Relaxed structures: Ge

In pure Ge, one Ge atom in 36 was replaced by Al, Ga or Sn. All runs used one cell of 36 atoms, in which the atoms and the lattice relaxed.

Ga substituting for Ge in Ge (P-3m1), 1 in 36, relaxed in PBEsol (GPAW):
{"group": "R3m", "cell": {"a": 12.007, "c": 19.795}, "sites": [["Ga", "3a", 0, 0, 0.7989], ["Ge", "3a", 0, 0, 0.132], ["Ge", "3a", 0, 0, 0.257], ["Ge", "3a", 0, 0, 0.4656], ["Ge", "3a", 0, 0, 0.5906], ["Ge", "3a", 0, 0, 0.9224], ["Ge", "9b", 0.1096, 0.5548, 0.2989], ["Ge", "9b", 0.1101, 0.2202, 0.7566], ["Ge", "9b", 0.1103, 0.5551, 0.7573], ["Ge", "9b", 0.1103, 0.2206, 0.9663], ["Ge", "9b", 0.1104, 0.5552, 0.0905], ["Ge", "9b", 0.1107, 0.5553, 0.9655], ["Ge", "18c", 0.0001, 0.3349, 0.4649], ["Ge", "18c", 0.0004, 0.3328, 0.9231]]}

Sn substituting for Ge in Ge (P-3m1), 1 in 36, relaxed in PBEsol (GPAW):
{"group": "R3m", "cell": {"a": 12.099, "c": 19.884}, "sites": [["Ge", "3a", 0, 0, 0.1322], ["Ge", "3a", 0, 0, 0.257], ["Ge", "3a", 0, 0, 0.4654], ["Ge", "3a", 0, 0, 0.5905], ["Ge", "3a", 0, 0, 0.9299], ["Ge", "9b", 0.1005, 0.5503, 0.4208], ["Ge", "9b", 0.1094, 0.5547, 0.297], ["Ge", "9b", 0.1096, 0.5548, 0.6339], ["Ge", "9b", 0.1101, 0.5551, 0.758], ["Ge", "9b", 0.1109, 0.5554, 0.0902], ["Ge", "9b", 0.1109, 0.5555, 0.9653], ["Ge", "18c", 0.0002, 0.3345, 0.7987], ["Ge", "18c", 0.0011, 0.3334, 0.9231], ["Sn", "3a", 0, 0, 0.7988]]}
